Relaxed structures from a DFT study of interstitial Cr in AlN (P63mc)

They can include metastable forms and reference structures, such as a clean host or a free molecule. Learned potentials proposed many of the starting structures, and made any amorphous part.

A periodic cell (Al32CrN32, charge -1, net moment 1 μB), relaxed in HSE06:
65
Lattice="7.7677 2.6908 -4.9791 -1.5535 8.0724 -4.9791 7.7677 2.6908 4.9791" pbc="T T T"
Cr 6.292 10.723 -8.835
N 4.512 9.826 -8.085
Al 3.078 8.954 -7.43
Al 6.242 9.038 -7.383
N 7.768 6.351 -5.598
N 10.815 11.628 -5.596
N 4.683 6.288 -5.537
N 3.087 8.959 -5.516
N 6.211 8.973 -5.495
N 9.342 8.959 -5.521
Al 7.692 4.598 -5.025
Al 9.329 7.168 -4.954
Al 10.887 9.866 -4.954
Al 12.297 12.568 -5.024
Al 4.645 4.495 -4.937
Al 3.144 7.167 -4.945
Al 6.219 7.193 -4.934
Al 4.649 9.871 -4.95
Al 7.772 9.866 -4.943
N 1.609 4.44 -3.057
N 7.725 4.641 -3.109
N 0.226 7.042 -3.135
N 3.174 7.153 -3.057
N 9.326 7.176 -3.067
N 12.387 7.201 -3.073
N 10.879 9.864 -3.067
N 4.682 4.473 -3.032
N 10.845 4.476 -3.033
N 6.22 7.218 -3.034
N 4.639 9.877 -3.049
N 7.772 9.866 -3.035
N 13.976 9.898 -3.034
Al 0.005 3.627 -2.5
Al 3.143 3.555 -2.453
Al 4.709 6.266 -2.454
Al 7.767 6.316 -2.451
Al 10.863 6.265 -2.461
Al 3.077 8.949 -2.499
Al 9.351 8.955 -2.515
Al 12.435 8.988 -2.461
Al 9.277 3.531 -2.403
Al 6.271 3.559 -2.417
Al 1.648 6.225 -2.449
Al 6.201 8.997 -2.447
N 13.898 6.329 -0.65
N 3.107 3.57 -0.556
N 4.677 6.29 -0.557
N 10.88 6.257 -0.558
N 9.435 8.905 -0.641
N 1.524 0.876 -0.535
N 6.197 3.6 -0.519
N 9.319 3.592 -0.516
N 7.768 6.303 -0.537
N 6.219 9.008 -0.537
Al 7.944 9.765 -0.054
Al 4.641 4.498 0.025
Al 7.759 4.495 0.03
Al 10.865 4.474 0.045
Al 9.349 7.15 0.034
Al 3.072 1.778 0.059
Al 6.212 7.216 0.058
N 7.75 4.501 1.931
N 10.844 4.461 1.945
Al 6.171 3.614 2.471
Al 9.293 3.588 2.534

A periodic cell (Al32CrN32, charge +5, net moment 1 μB), relaxed in HSE06:
65
Lattice="7.7677 2.6908 -4.9791 -1.5535 8.0724 -4.9791 7.7677 2.6908 4.9791" pbc="T T T"
Cr 5.875 10.569 -8.956
N 7.567 9.925 -8.143
N 4.75 9.919 -7.997
Al 6.336 8.767 -7.235
Al 12.273 12.466 -5.878
N 10.748 11.595 -5.659
N 7.756 6.365 -5.58
N 9.28 8.986 -5.588
N 4.701 6.238 -5.536
N 3.115 8.965 -5.52
N 6.19 8.977 -5.427
Al 7.832 4.636 -5.139
Al 3.147 7.128 -4.994
Al 9.323 7.205 -4.974
Al 10.85 9.865 -4.975
Al 4.647 4.465 -4.916
Al 6.195 7.147 -4.904
Al 4.626 9.864 -4.887
Al 7.784 9.891 -4.923
N 7.704 4.3 -3.166
N 1.529 4.487 -3.095
N 10.803 4.495 -3.101
N 3.05 7.138 -3.12
N 9.312 7.141 -3.082
N 10.897 9.878 -3.074
N 4.621 4.511 -3.032
N 6.202 7.155 -3.017
N 12.413 7.175 -3.024
N 13.974 9.84 -3.049
N 7.808 9.866 -3.028
N 4.625 9.844 -2.872
Al 2.927 8.879 -2.588
Al 6.301 8.941 -2.555
Al 0.014 3.601 -2.499
Al 3.074 3.597 -2.464
Al 1.567 6.229 -2.488
Al 4.606 6.307 -2.45
Al 7.772 6.312 -2.465
Al 10.868 6.27 -2.457
Al 9.368 8.928 -2.514
Al 9.344 3.627 -2.398
Al 12.421 8.955 -2.447
Al 10.774 11.598 -2.417
Al 6.087 3.811 -2.255
N 1.542 0.887 -0.573
N 3.091 3.606 -0.576
N 10.904 6.25 -0.566
N 4.647 6.303 -0.563
N 7.747 6.271 -0.588
N 9.394 8.912 -0.627
N 9.289 3.597 -0.546
N 14.08 6.19 -0.464
N 6.193 9.091 -0.473
N 6.191 3.592 -0.448
Al 7.939 9.842 -0.164
Al 3.095 1.83 0.002
Al 10.864 4.484 0.03
Al 9.345 7.138 -0.006
Al 6.192 7.168 0.046
Al 4.597 4.522 0.069
Al 7.774 4.507 0.065
N 10.892 4.491 1.929
N 7.787 4.495 1.959
Al 6.221 3.673 2.425
Al 9.34 3.59 2.488

A periodic cell (Al32CrN32, charge +6), relaxed in HSE06:
65
Lattice="7.7677 2.6908 -4.9791 -1.5535 8.0724 -4.9791 7.7677 2.6908 4.9791" pbc="T T T"
Cr 6.529 10.58 -8.963
N 4.823 9.93 -8.145
N 7.665 9.926 -8.009
Al 6.06 8.786 -7.245
N 7.753 6.375 -5.584
N 3.103 8.972 -5.574
N 10.783 11.625 -5.584
N 4.687 6.276 -5.545
N 9.297 8.984 -5.526
N 6.196 8.994 -5.436
Al 12.255 12.537 -5.15
Al 7.699 4.645 -5.148
Al 4.642 4.496 -4.968
Al 3.129 7.171 -4.99
Al 9.323 7.174 -4.993
Al 10.878 9.865 -4.993
Al 6.197 7.173 -4.923
Al 4.609 9.897 -4.918
Al 7.771 9.865 -4.895
N 7.794 4.314 -3.166
N 1.547 4.507 -3.082
N 10.877 4.488 -3.064
N 9.334 7.104 -3.1
N 3.085 7.171 -3.082
N 12.421 7.18 -3.059
N 10.944 9.892 -3.099
N 13.98 9.863 -3.064
N 4.65 4.491 -3.046
N 6.209 7.158 -3.033
N 4.619 9.873 -3.018
N 7.798 9.85 -2.879
Al 6.128 8.944 -2.563
Al 9.491 8.872 -2.602
Al 0.001 3.634 -2.5
Al 3.094 3.603 -2.482
Al 4.642 6.283 -2.482
Al 7.768 6.313 -2.476
Al 10.905 6.274 -2.481
Al 3.068 8.947 -2.501
Al 12.448 8.946 -2.481
Al 10.847 11.644 -2.476
Al 6.15 3.625 -2.406
Al 1.643 6.227 -2.431
Al 9.402 3.813 -2.267
Al 7.916 9.781 -0.899
N 9.445 8.898 -0.687
N 3.093 3.572 -0.57
N 4.668 6.299 -0.57
N 7.764 6.281 -0.595
N 10.891 6.257 -0.566
N 13.989 6.275 -0.557
N 1.451 0.822 -0.486
N 6.198 3.597 -0.548
N 9.291 3.592 -0.458
N 6.228 9.096 -0.485
Al 3.1 1.785 0.028
Al 4.638 4.498 0.001
Al 6.219 7.186 0.029
Al 9.336 7.159 -0.011
Al 7.716 4.514 0.061
Al 10.868 4.501 0.057
N 10.888 4.499 1.947
N 7.741 4.519 1.96
Al 9.3 3.676 2.418
Al 6.194 3.6 2.488

A periodic cell (Al32CrN32, charge +4, net moment 2 μB), relaxed in DD-RSH-CAM:
65
Lattice="7.7677 2.6908 -4.9791 -1.5535 8.0724 -4.9791 7.7677 2.6908 4.9791" pbc="T T T"
N 4.733 9.913 -7.999
N 7.68 9.896 -8.001
Al 6.182 8.744 -7.621
Al 3.129 8.946 -7.46
N 4.649 6.298 -5.584
N 3.148 8.95 -5.588
N 6.246 9.057 -5.629
N 7.753 6.293 -5.54
N 9.341 8.94 -5.545
N 10.847 11.661 -5.526
Al 7.652 4.52 -5.04
Al 3.095 7.171 -4.962
Al 6.189 7.162 -4.974
Al 9.343 7.153 -4.961
Al 10.883 9.853 -4.966
Al 12.409 12.558 -4.978
Al 4.614 9.82 -4.892
Al 7.868 9.702 -4.814
Al 9.424 3.649 -3.387
N 10.954 4.524 -3.167
N 1.494 4.505 -3.069
N 4.533 4.552 -3.144
N 12.43 7.142 -3.096
N 3.056 7.203 -3.07
N 6.205 7.171 -3.089
N 9.316 7.151 -3.073
N 13.969 9.731 -3.127
N 10.882 9.862 -3.075
N 7.743 4.404 -3.029
N 4.662 9.849 -3.04
N 7.772 9.851 -2.973
Al 5.992 3.68 -2.64
Al 3.041 3.622 -2.504
Al 1.545 6.287 -2.455
Al 4.609 6.32 -2.506
Al 7.769 6.28 -2.475
Al 10.865 6.262 -2.49
Al 9.365 8.933 -2.454
Al 12.399 8.919 -2.496
Al 3.091 8.967 -2.455
Al 0.002 3.583 -2.448
Al 6.19 8.94 -2.449
Cr 7.925 2.783 -1.611
N 3.128 3.617 -0.629
N 6.303 3.559 -0.647
N 10.829 6.241 -0.592
N 4.65 6.26 -0.617
N 7.752 6.293 -0.589
N 13.922 6.274 -0.556
N 9.321 8.955 -0.566
N 6.176 8.942 -0.55
N 1.56 0.902 -0.391
N 9.229 3.529 -0.408
Al 3.25 1.872 -0.103
Al 7.748 9.755 -0.061
Al 4.643 4.504 -0.005
Al 6.179 7.135 -0.043
Al 9.306 7.17 0.015
Al 12.349 7.201 -0.049
Al 10.903 4.503 0.075
Al 7.678 4.638 0.16
N 7.775 4.457 2.001
N 10.872 4.483 1.963
Al 6.178 3.559 2.524
Al 9.338 3.575 2.559

A periodic cell (Al32CrN32, charge +3, net moment 3 μB), relaxed in DD-RSH-CAM:
65
Lattice="7.7677 2.6908 -4.9791 -1.5535 8.0724 -4.9791 7.7677 2.6908 4.9791" pbc="T T T"
N 4.72 9.907 -8.001
N 7.679 9.891 -8.02
Al 6.179 8.74 -7.614
N 4.653 6.299 -5.578
N 3.143 8.951 -5.595
N 6.243 9.053 -5.632
N 7.753 6.296 -5.533
N 9.321 8.959 -5.529
N 10.848 11.658 -5.534
Al 7.668 4.514 -5.033
Al 3.093 7.172 -4.965
Al 6.199 7.183 -4.969
Al 9.333 7.168 -4.96
Al 10.879 9.853 -4.969
Al 12.401 12.553 -4.975
Al 4.62 9.823 -4.907
Al 7.854 9.818 -4.808
Al 9.454 3.665 -3.315
N 10.986 4.542 -3.182
N 1.487 4.508 -3.064
N 4.53 4.551 -3.142
N 9.315 7.147 -3.069
N 12.432 7.147 -3.093
N 3.054 7.204 -3.069
N 6.205 7.165 -3.077
N 13.965 9.732 -3.121
N 10.878 9.856 -3.074
N 7.74 4.405 -3.046
N 4.673 9.849 -3.047
N 7.773 9.84 -2.947
Al 5.988 3.681 -2.633
Al 3.035 3.613 -2.514
Al 4.607 6.318 -2.503
Al 7.77 6.267 -2.46
Al 10.871 6.273 -2.49
Al 12.399 8.921 -2.491
Al 3.105 8.97 -2.457
Al 10.876 11.64 -2.494
Al -0.004 3.574 -2.44
Al 1.535 6.292 -2.441
Al 6.201 8.938 -2.442
Al 9.35 8.932 -2.45
Cr 7.915 2.778 -1.668
N 6.299 3.559 -0.651
N 3.128 3.624 -0.633
N 10.832 6.248 -0.597
N 4.649 6.259 -0.615
N 7.76 6.266 -0.572
N 13.926 6.27 -0.554
N 9.322 8.952 -0.559
N 9.228 3.527 -0.45
N 6.175 8.935 -0.542
N 1.568 0.907 -0.387
Al 3.238 1.872 -0.107
Al 7.746 9.77 -0.053
Al 4.664 4.497 -0.008
Al 10.827 4.46 0.002
Al 6.19 7.118 -0.036
Al 9.305 7.167 0.017
Al 12.352 7.193 -0.048
Al 7.773 4.568 0.168
N 10.86 4.482 1.938
N 7.766 4.465 2.031
Al 6.186 3.564 2.526
Al 9.333 3.572 2.552

A periodic cell (Al32CrN32, charge +2, net moment 2 μB), relaxed in DD-RSH-CAM:
65
Lattice="7.7677 2.6908 -4.9791 -1.5535 8.0724 -4.9791 7.7677 2.6908 4.9791" pbc="T T T"
Cr 6.238 10.766 -9.158
N 4.686 9.881 -8.076
N 7.743 9.897 -8.072
Al 6.212 8.902 -7.374
Al 3.119 8.972 -7.442
N 7.778 6.43 -5.604
N 9.31 8.992 -5.561
N 10.764 11.601 -5.604
N 4.718 6.273 -5.546
N 3.12 8.974 -5.545
N 6.205 9.002 -5.515
Al 7.799 4.737 -5.09
Al 12.241 12.429 -5.091
Al 3.174 7.171 -4.972
Al 9.353 7.222 -4.967
Al 10.865 9.841 -4.967
Al 4.683 4.488 -4.937
Al 6.212 7.223 -4.931
Al 4.654 9.89 -4.93
Al 7.771 9.881 -4.936
N 1.57 4.51 -3.084
N 4.66 4.502 -3.05
N 7.782 4.481 -3.096
N 10.888 4.503 -3.069
N 3.108 7.174 -3.084
N 9.34 7.166 -3.074
N 10.908 9.88 -3.074
N 13.987 9.871 -3.069
N 6.229 7.188 -3.037
N 12.454 7.177 -3.038
N 4.663 9.869 -3.019
N 7.793 9.869 -3.024
Al 0.019 3.637 -2.52
Al 3.111 3.604 -2.464
Al 1.562 6.29 -2.481
Al 4.662 6.292 -2.465
Al 7.786 6.293 -2.463
Al 10.903 6.287 -2.468
Al 3.089 8.954 -2.52
Al 6.229 8.981 -2.47
Al 9.376 8.955 -2.52
Al 12.45 8.966 -2.468
Al 6.167 3.632 -2.418
Al 9.393 3.648 -2.396
N 3.112 3.6 -0.568
N 4.667 6.293 -0.569
N 7.784 6.29 -0.566
N 10.923 6.257 -0.567
N 9.448 8.913 -0.63
N 1.525 0.891 -0.529
N 6.215 3.604 -0.546
N 9.303 3.604 -0.536
N 14.06 6.25 -0.506
N 6.219 9.021 -0.53
Al 7.968 9.767 -0.133
Al 3.12 1.813 0.024
Al 4.662 4.501 0.038
Al 7.758 4.503 0.049
Al 10.848 4.488 0.048
Al 9.373 7.145 0.007
Al 6.219 7.179 0.024
N 10.886 4.491 1.942
N 7.781 4.506 1.96
Al 6.235 3.593 2.52
Al 9.333 3.595 2.509

A periodic cell (Al32CrN32, charge +1, net moment 1 μB), relaxed in DD-RSH-CAM:
65
Lattice="7.7677 2.6908 -4.9791 -1.5535 8.0724 -4.9791 7.7677 2.6908 4.9791" pbc="T T T"
N 4.647 9.871 -8.045
N 7.798 9.865 -8.043
Al 6.221 8.925 -7.414
Al 3.116 8.973 -7.441
N 7.781 6.404 -5.599
N 9.327 8.983 -5.552
N 10.787 11.611 -5.599
N 4.704 6.28 -5.548
N 3.117 8.974 -5.543
N 6.215 8.998 -5.533
Al 7.778 4.695 -5.06
Al 12.266 12.469 -5.06
Al 3.165 7.178 -4.966
Al 9.352 7.209 -4.963
Al 10.876 9.848 -4.963
Al 7.777 9.878 -4.951
Al 4.678 4.491 -4.947
Al 6.216 7.218 -4.944
Al 4.661 9.884 -4.948
Cr 7.78 2.7 -4.142
N 1.576 4.5 -3.077
N 4.653 4.507 -3.055
N 7.772 4.519 -3.066
N 10.892 4.504 -3.07
N 3.119 7.173 -3.076
N 9.338 7.172 -3.071
N 10.9 9.878 -3.071
N 13.988 9.867 -3.07
N 6.23 7.196 -3.045
N 12.446 7.182 -3.047
N 4.667 9.875 -3.036
N 7.787 9.872 -3.038
Al 0.019 3.625 -2.514
Al 3.113 3.595 -2.466
Al 1.571 6.285 -2.471
Al 4.672 6.295 -2.466
Al 7.783 6.294 -2.462
Al 10.895 6.286 -2.469
Al 3.099 8.959 -2.514
Al 6.227 8.984 -2.46
Al 9.365 8.961 -2.515
Al 12.446 8.973 -2.469
Al 6.17 3.63 -2.431
Al 9.377 3.629 -2.435
N 3.118 3.596 -0.569
N 9.312 3.598 -0.554
N 4.674 6.291 -0.569
N 7.783 6.292 -0.564
N 10.909 6.265 -0.569
N 9.44 8.918 -0.624
N 1.547 0.893 -0.536
N 6.215 3.604 -0.549
N 14.017 6.275 -0.534
N 6.228 9.002 -0.536
Al 7.958 9.773 -0.081
Al 3.117 1.806 0.022
Al 4.663 4.5 0.032
Al 7.767 4.5 0.032
Al 10.853 4.487 0.036
Al 9.362 7.149 0.013
Al 6.224 7.186 0.022
N 7.778 4.499 1.943
N 10.879 4.486 1.934
Al 6.227 3.597 2.52
Al 9.329 3.594 2.52

A periodic cell (Al32CrN32), relaxed in DD-RSH-CAM:
65
Lattice="7.7677 2.6908 -4.9791 -1.5535 8.0724 -4.9791 7.7677 2.6908 4.9791" pbc="T T T"
N 4.553 9.815 -8.063
N 7.876 9.806 -8.064
Al 3.082 8.95 -7.427
Al 6.212 8.996 -7.43
N 7.773 6.384 -5.595
N 10.788 11.605 -5.594
N 4.694 6.274 -5.536
N 3.099 8.958 -5.52
N 6.204 8.995 -5.535
N 9.326 8.968 -5.532
Al 7.765 4.671 -5.012
Al 3.149 7.162 -4.95
Al 9.341 7.192 -4.951
Al 10.872 9.843 -4.951
Al 12.267 12.469 -5.012
Al 4.671 4.48 -4.926
Al 6.213 7.215 -4.945
Al 4.651 9.876 -4.943
Al 7.765 9.87 -4.949
Cr 7.769 2.692 -4.042
N 1.586 4.473 -3.061
N 7.761 4.607 -3.084
N 3.135 7.156 -3.062
N 9.334 7.178 -3.06
N 10.881 9.858 -3.06
N 4.667 4.482 -3.035
N 10.862 4.485 -3.048
N 6.218 7.208 -3.039
N 12.432 7.175 -3.039
N 4.648 9.871 -3.031
N 7.77 9.867 -3.035
N 13.977 9.881 -3.048
Al 0.006 3.626 -2.501
Al 3.124 3.573 -2.456
Al 9.298 3.579 -2.452
Al 1.59 6.259 -2.456
Al 4.683 6.274 -2.456
Al 10.878 6.27 -2.459
Al 3.078 8.947 -2.501
Al 9.347 8.957 -2.5
Al 12.439 8.973 -2.459
Al 6.232 3.58 -2.447
Al 7.773 6.313 -2.448
Al 6.209 8.987 -2.439
N 3.113 3.583 -0.555
N 6.212 3.591 -0.551
N 9.295 3.587 -0.556
N 4.669 6.279 -0.555
N 10.898 6.255 -0.557
N 9.417 8.916 -0.616
N 1.539 0.89 -0.523
N 7.775 6.294 -0.541
N 13.996 6.272 -0.522
N 6.215 8.988 -0.524
Al 3.098 1.791 0.048
Al 4.663 4.485 0.036
Al 7.756 4.491 0.036
Al 10.841 4.468 0.034
Al 9.356 7.149 0.029
Al 6.214 7.187 0.048
Al 7.931 9.774 -0.032
N 7.759 4.496 1.948
N 10.851 4.468 1.94
Al 6.212 3.591 2.54
Al 9.306 3.586 2.54

A periodic cell (Al32CrN32, charge -1, net moment 1 μB), relaxed in DD-RSH-CAM:
65
Lattice="7.7677 2.6908 -4.9791 -1.5535 8.0724 -4.9791 7.7677 2.6908 4.9791" pbc="T T T"
Cr 6.271 10.735 -8.87
N 4.496 9.83 -8.095
Al 3.072 8.953 -7.432
Al 6.239 9.055 -7.38
N 7.77 6.36 -5.599
N 10.808 11.621 -5.598
N 4.686 6.281 -5.537
N 3.09 8.957 -5.517
N 6.209 8.971 -5.487
N 9.342 8.96 -5.527
Al 7.71 4.616 -5.028
Al 9.331 7.173 -4.954
Al 10.884 9.862 -4.954
Al 12.291 12.544 -5.027
Al 4.658 4.488 -4.934
Al 3.147 7.163 -4.946
Al 6.217 7.193 -4.936
Al 4.648 9.872 -4.943
Al 7.771 9.866 -4.944
N 1.613 4.441 -3.058
N 7.715 4.653 -3.119
N 0.226 7.043 -3.144
N 3.175 7.149 -3.058
N 9.327 7.178 -3.067
N 12.394 7.197 -3.064
N 10.877 9.863 -3.067
N 4.68 4.475 -3.029
N 10.84 4.474 -3.034
N 6.221 7.22 -3.037
N 4.635 9.876 -3.041
N 7.771 9.867 -3.034
N 13.975 9.904 -3.035
Al 0.006 3.635 -2.5
Al 3.144 3.552 -2.453
Al 1.644 6.228 -2.457
Al 4.712 6.267 -2.453
Al 7.765 6.321 -2.454
Al 10.864 6.264 -2.46
Al 3.071 8.944 -2.499
Al 9.351 8.954 -2.513
Al 12.436 8.988 -2.46
Al 9.26 3.526 -2.4
Al 6.276 3.555 -2.41
Al 6.2 8.995 -2.45
N 3.108 3.574 -0.554
N 4.675 6.287 -0.554
N 10.887 6.259 -0.558
N 13.924 6.314 -0.629
N 9.433 8.906 -0.641
N 1.531 0.879 -0.543
N 6.198 3.599 -0.513
N 9.319 3.595 -0.508
N 7.771 6.302 -0.538
N 6.22 9 -0.545
Al 7.942 9.766 -0.055
Al 4.646 4.495 0.032
Al 7.759 4.495 0.037
Al 10.863 4.476 0.044
Al 9.354 7.149 0.033
Al 3.075 1.779 0.057
Al 6.212 7.213 0.056
N 7.749 4.505 1.938
N 10.842 4.459 1.943
Al 6.176 3.611 2.485
Al 9.294 3.59 2.531

A periodic cell (Al32CrN32, charge -2, net moment 4 μB), relaxed in DD-RSH-CAM:
65
Lattice="7.7677 2.6908 -4.9791 -1.5535 8.0724 -4.9791 7.7677 2.6908 4.9791" pbc="T T T"
Cr 6.85 10.268 -8.497
N 4.647 9.874 -8.017
Al 3.11 8.975 -7.44
Al 6.109 8.783 -7.172
N 10.833 11.716 -5.551
N 7.754 6.243 -5.5
N 4.661 6.295 -5.507
N 3.09 8.994 -5.533
N 9.306 8.989 -5.522
N 6.12 8.905 -5.315
Al 7.72 9.92 -5.085
Al 3.106 7.194 -4.97
Al 9.322 7.162 -5.019
Al 10.888 9.914 -5.016
Al 12.395 12.617 -4.972
Al 7.771 4.423 -4.932
Al 4.611 4.518 -4.909
Al 6.208 7.099 -4.865
Al 4.594 9.909 -4.911
N 0.267 6.168 -3.997
N 10.927 9.926 -3.154
N 3.07 7.189 -3.052
N 9.299 7.155 -3.135
N 4.583 9.92 -3.055
N 4.687 4.495 -3.008
N 7.788 4.49 -3.026
N 10.89 4.591 -3.009
N 6.201 7.15 -3.011
N 12.383 7.203 -3.033
N 13.922 9.774 -2.953
N 7.753 9.882 -3.048
N 1.604 4.383 -2.882
Al 9.395 8.964 -2.715
Al 6.131 8.98 -2.59
Al 1.349 6.356 -2.527
Al 3.06 8.994 -2.458
Al -0.001 3.576 -2.405
Al 3.151 3.579 -2.402
Al 6.25 3.59 -2.414
Al 4.638 6.291 -2.42
Al 7.774 6.295 -2.433
Al 10.834 6.353 -2.399
Al 12.371 8.954 -2.429
Al 9.419 3.702 -2.241
N 9.575 8.968 -0.921
N 1.577 0.901 -0.651
N 6.112 9.057 -0.723
N 13.913 6.335 -0.562
Al 7.914 9.743 -0.603
N 3.147 3.587 -0.522
N 6.214 3.624 -0.522
N 4.692 6.336 -0.539
N 7.753 6.347 -0.541
N 10.821 6.362 -0.5
N 9.318 3.726 -0.37
Al 3.079 1.796 0.068
Al 4.654 4.544 0.057
Al 7.734 4.585 0.077
Al 10.884 4.596 0.094
Al 6.299 7.359 0.128
Al 9.168 7.433 0.195
N 7.715 4.496 1.954
N 10.915 4.501 1.959
Al 9.316 3.645 2.427
Al 6.16 3.624 2.539

A periodic cell (Al32CrN32, charge -3, net moment 3 μB), relaxed in DD-RSH-CAM:
65
Lattice="7.7677 2.6908 -4.9791 -1.5535 8.0724 -4.9791 7.7677 2.6908 4.9791" pbc="T T T"
Cr 6.801 10.413 -8.248
N 4.667 9.841 -8.024
Al 3.116 8.973 -7.446
Al 6.147 8.696 -7.16
N 10.86 11.712 -5.552
N 7.77 6.223 -5.494
N 4.617 6.264 -5.504
N 3.08 8.991 -5.548
N 9.331 8.969 -5.535
N 6.067 8.831 -5.291
Al 7.696 9.912 -5.23
Al 3.081 7.2 -4.957
Al 9.32 7.18 -4.991
Al 10.879 9.899 -4.997
Al 12.474 12.592 -5.005
Al 7.831 4.374 -4.943
Al 4.626 4.504 -4.907
Al 6.193 7.047 -4.875
Al 4.591 9.887 -4.924
N -0.052 6.09 -3.843
N 7.746 9.892 -3.173
N 3.087 7.186 -3.06
N 9.296 7.178 -3.091
N 4.603 9.922 -3.076
N 10.882 9.9 -3.108
N 4.685 4.492 -3.009
N 7.818 4.452 -2.979
N 10.994 4.684 -3.036
N 6.217 7.094 -3.035
N 12.398 7.21 -3.038
N 1.606 4.413 -2.937
N 13.892 9.701 -2.915
Al 6.173 8.959 -2.672
Al 9.312 8.997 -2.632
Al 1.294 6.42 -2.532
Al 3.099 8.991 -2.465
Al 0.013 3.566 -2.411
Al 3.137 3.591 -2.409
Al 6.222 3.591 -2.407
Al 4.645 6.295 -2.405
Al 7.774 6.272 -2.422
Al 10.861 6.395 -2.408
Al 12.345 8.936 -2.418
Al 9.625 3.754 -2.253
N 1.608 0.983 -0.79
N 6.104 8.99 -0.845
N 9.427 9.017 -0.792
N 13.935 6.328 -0.57
N 3.141 3.605 -0.531
N 6.209 3.613 -0.529
N 4.696 6.336 -0.525
N 7.757 6.346 -0.54
N 10.831 6.378 -0.515
N 9.358 3.775 -0.385
Al 7.783 9.856 -0.363
Al 3.079 1.799 0.04
Al 7.747 4.58 0.044
Al 4.657 4.551 0.057
Al 10.926 4.609 0.089
Al 6.356 7.411 0.171
Al 9.18 7.382 0.169
N 7.719 4.499 1.913
N 10.95 4.523 1.932
Al 9.333 3.631 2.332
Al 6.18 3.621 2.519

A periodic cell (Al32CrN32, charge -4), relaxed in DD-RSH-CAM:
65
Lattice="7.7677 2.6908 -4.9791 -1.5535 8.0724 -4.9791 7.7677 2.6908 4.9791" pbc="T T T"
Cr 6.175 10.407 -8.298
N 4.393 10.108 -7.7
Al 3.052 8.999 -7.419
Al 6.443 8.549 -7.294
N 7.885 9.757 -7.174
N 10.916 11.703 -5.593
N 7.838 6.176 -5.476
N 4.586 6.26 -5.52
N 3.05 8.946 -5.533
N 6.162 8.825 -5.395
N 9.534 8.876 -5.424
Al 7.841 9.856 -5.254
Al 12.646 12.589 -5.166
Al 4.623 9.896 -5.141
Al 4.647 4.487 -4.958
Al 6.223 7.014 -4.968
Al 7.819 4.188 -4.891
Al 9.351 7.117 -4.903
Al 3.051 7.182 -4.948
Al 10.964 9.929 -4.911
N 7.844 9.875 -3.296
N 4.597 9.913 -3.231
N 10.87 4.514 -3.076
N 6.212 7.099 -3.142
N 12.326 7.179 -3.08
N 1.564 4.453 -3.024
N 4.586 4.597 -3.048
N 3.109 7.201 -3.049
N 9.299 7.169 -3.017
N 10.904 9.899 -3.022
N 7.685 4.539 -2.901
Al 6.225 8.976 -2.897
N 14.037 9.521 -2.87
Al 3.131 3.57 -2.467
Al 3.125 9.008 -2.517
Al 9.299 8.996 -2.519
Al 0.087 3.406 -2.371
Al 9.369 3.579 -2.437
Al 7.725 6.311 -2.407
Al 10.836 6.281 -2.447
Al 4.679 6.365 -2.428
Al 12.393 8.909 -2.41
Al 6.085 3.768 -2.318
Al 1.671 6.214 -2.325
N 6.232 8.944 -1.112
N 1.644 1.017 -0.893
N 13.883 6.364 -0.746
N 3.15 3.584 -0.571
N 10.844 6.331 -0.562
N 9.281 9.016 -0.599
N 6.182 3.712 -0.462
N 9.344 3.727 -0.529
N 4.728 6.37 -0.53
N 7.74 6.393 -0.518
Al 7.555 9.991 -0.192
Al 3.07 1.777 -0.021
Al 10.924 4.538 -0.016
Al 4.631 4.58 0.049
Al 7.768 4.586 -0.012
Al 9.279 7.247 0.044
Al 6.244 7.493 0.137
N 7.78 4.427 1.838
N 10.896 4.522 1.83
Al 9.354 3.57 2.279
Al 6.178 3.615 2.384

A periodic cell (Al32CrN32, charge +6), relaxed in DD-RSH-CAM:
65
Lattice="7.7677 2.6908 -4.9791 -1.5535 8.0724 -4.9791 7.7677 2.6908 4.9791" pbc="T T T"
Cr 6.176 10.524 -8.783
N 4.869 9.888 -8.011
N 7.5 9.89 -8.019
Al 6.195 8.701 -7.127
Al 12.297 12.532 -5.752
N 7.749 6.354 -5.574
N 10.773 11.616 -5.628
N 4.671 6.258 -5.539
N 3.101 8.968 -5.533
N 9.285 8.985 -5.542
N 6.186 8.973 -5.325
Al 7.762 4.601 -5.205
Al 3.117 7.14 -4.978
Al 9.32 7.173 -4.979
Al 10.876 9.876 -4.974
Al 4.639 4.475 -4.946
Al 6.184 7.106 -4.893
Al 4.587 9.884 -4.876
Al 7.794 9.878 -4.879
N 7.737 4.201 -3.198
N 1.535 4.49 -3.082
N 4.629 4.501 -3.052
N 10.822 4.485 -3.091
N 3.057 7.141 -3.096
N 9.319 7.119 -3.094
N 12.397 7.18 -3.058
N 10.917 9.887 -3.086
N 6.197 7.14 -3.019
N 13.969 9.834 -3.033
N 4.6 9.864 -2.876
N 7.804 9.861 -2.882
Al 6.2 8.933 -2.653
Al 0.008 3.614 -2.494
Al 3.088 3.594 -2.465
Al 10.884 6.271 -2.461
Al 2.96 8.887 -2.545
Al 9.458 8.883 -2.55
Al 1.64 6.192 -2.427
Al 4.616 6.286 -2.445
Al 7.772 6.414 -2.421
Al 12.419 8.939 -2.449
Al 10.759 11.585 -2.415
Al 6.078 3.739 -2.313
Al 9.382 3.729 -2.318
Al 7.878 9.843 -0.754
N 9.397 8.91 -0.658
N 1.51 0.898 -0.592
N 3.087 3.592 -0.584
N 4.654 6.306 -0.569
N 7.746 6.285 -0.581
N 10.884 6.258 -0.575
N 14.018 6.268 -0.559
N 6.188 3.589 -0.494
N 9.29 3.587 -0.495
N 6.202 9.09 -0.466
Al 3.079 1.817 0.006
Al 4.594 4.521 0.042
Al 10.887 4.506 0.039
Al 9.341 7.157 0.007
Al 7.739 4.519 0.056
Al 6.185 7.183 0.062
N 7.758 4.515 1.936
N 10.901 4.495 1.922
Al 6.19 3.685 2.441
Al 9.319 3.678 2.432
